Relaxed structures: Ca2GaSn

In Ca2GaSn, every Sn atom was replaced by Si, Ge, In or Pb. Each began in the structure of Ca2GaSn, and the atoms and the lattice relaxed within its symmetry.

Ca2GaSn (Amm2), relaxed in rev-vdW-DF2 (CP2K):
{"group": "Amm2", "cell": {"a": 4.39, "b": 4.597, "c": 11.405}, "sites": [["Ca", "2a", 0, 0, 0.1371], ["Ca", "2b", 0.5, 0, 0.8586], ["Ga", "2b", 0.5, 0, 0.5801], ["Sn", "2a", 0, 0, 0.4242]]}

Ca2GaSi (Amm2), relaxed in PBEsol (VASP):
{"group": "Amm2", "cell": {"a": 4.054, "b": 4.39, "c": 10.938}, "sites": [["Ca", "2a", 0, 0, 0.1419], ["Ca", "2b", 0.5, 0, 0.8598], ["Ga", "2b", 0.5, 0, 0.5672], ["Si", "2a", 0, 0, 0.4311]]}

Ca2GaSi (Amm2), relaxed in rev-vdW-DF2 (CP2K):
{"group": "Amm2", "cell": {"a": 4.1, "b": 4.43, "c": 11.014}, "sites": [["Ca", "2a", 0, 0, 0.1418], ["Ca", "2b", 0.5, 0, 0.8601], ["Ga", "2b", 0.5, 0, 0.5684], ["Si", "2a", 0, 0, 0.4297]]}

Ca2GaGe (Amm2), relaxed in rev-vdW-DF2 (CP2K):
{"group": "Amm2", "cell": {"a": 4.176, "b": 4.456, "c": 11.09}, "sites": [["Ca", "2a", 0, 0, 0.1408], ["Ca", "2b", 0.5, 0, 0.861], ["Ga", "2b", 0.5, 0, 0.5715], ["Ge", "2a", 0, 0, 0.4267]]}

Ca2GaIn (Amm2), relaxed in rev-vdW-DF2 (CP2K):
{"group": "Amm2", "cell": {"a": 4.7, "b": 3.968, "c": 11.855}, "sites": [["Ca", "2a", 0, 0, 0.8528], ["Ca", "2b", 0.5, 0, 0.1505], ["Ga", "2b", 0.5, 0, 0.4236], ["In", "2a", 0, 0, 0.5731]]}

Ca2GaPb (Amm2), relaxed in rev-vdW-DF2 (CP2K):
{"group": "Amm2", "cell": {"a": 4.458, "b": 4.6, "c": 11.462}, "sites": [["Ca", "2a", 0, 0, 0.1358], ["Ca", "2b", 0.5, 0, 0.8597], ["Ga", "2b", 0.5, 0, 0.5834], ["Pb", "2a", 0, 0, 0.4212]]}

Ca2GaPb (Amm2), held on the lattice of Ca2GaSn, relaxed in PBEsol (VASP):
{"group": "Amm2", "cell": {"a": 4.313, "b": 4.533, "c": 11.272}, "sites": [["Ca", "2a", 0, 0, 0.1371], ["Ca", "2b", 0.5, 0, 0.859], ["Ga", "2b", 0.5, 0, 0.5812], ["Pb", "2a", 0, 0, 0.4227]]}

Ca2GaPb (Amm2), held on the lattice of Ca2GaSn, relaxed in rev-vdW-DF2 (CP2K):
{"group": "Amm2", "cell": {"a": 4.39, "b": 4.597, "c": 11.405}, "sites": [["Ca", "2a", 0, 0, 0.1366], ["Ca", "2b", 0.5, 0, 0.8595], ["Ga", "2b", 0.5, 0, 0.5828], ["Pb", "2a", 0, 0, 0.4211]]}
